Relaxed structures: InGaAsSb

Biaxial strain was applied to InGaAsSb in the (0001) plane. Positive strain is tensile. Indices refer to the conventional cell of the ordered crystal (P3m1). The atoms and the rest of the lattice relaxed, so that the only stress is the imposed one.

InGaAsSb (P3m1), -1% biaxial strain in the (0001) plane, relaxed in PBE (VASP):
{"group": "P3m1", "cell": {"a": 4.327, "c": 7.298}, "sites": [["As", "1c", "2/3", "1/3", 0.3863], ["Ga", "1a", 0, 0, 0.4863], ["In", "1c", "2/3", "1/3", 0.0196], ["Sb", "1a", 0, 0, 0.8558]]}

InGaAsSb (P3m1), -0.5% biaxial strain in the (0001) plane, relaxed in PBE (VASP):
{"group": "P3m1", "cell": {"a": 4.349, "c": 7.281}, "sites": [["As", "1c", "2/3", "1/3", 0.3866], ["Ga", "1a", 0, 0, 0.486], ["In", "1c", "2/3", "1/3", 0.0188], ["Sb", "1a", 0, 0, 0.8566]]}

InGaAsSb (P3m1), +0.5% biaxial strain in the (0001) plane, relaxed in PBE (VASP):
{"group": "P3m1", "cell": {"a": 4.393, "c": 7.247}, "sites": [["As", "1c", "2/3", "1/3", 0.3871], ["Ga", "1a", 0, 0, 0.4856], ["In", "1c", "2/3", "1/3", 0.0172], ["Sb", "1a", 0, 0, 0.8581]]}

InGaAsSb (P3m1), +1% biaxial strain in the (0001) plane, relaxed in PBE (VASP):
{"group": "P3m1", "cell": {"a": 4.415, "c": 7.231}, "sites": [["As", "1c", "2/3", "1/3", 0.3874], ["Ga", "1a", 0, 0, 0.4853], ["In", "1c", "2/3", "1/3", 0.0164], ["Sb", "1a", 0, 0, 0.8589]]}

InGaAsSb (P3m1), +1% biaxial strain in the (0001) plane, other dimensions held, relaxed in PBE (VASP):
{"group": "P3m1", "cell": {"a": 4.415, "c": 7.264}, "sites": [["As", "1c", "2/3", "1/3", 0.3869], ["Ga", "1a", 0, 0, 0.4857], ["In", "1c", "2/3", "1/3", 0.0167], ["Sb", "1a", 0, 0, 0.8587]]}
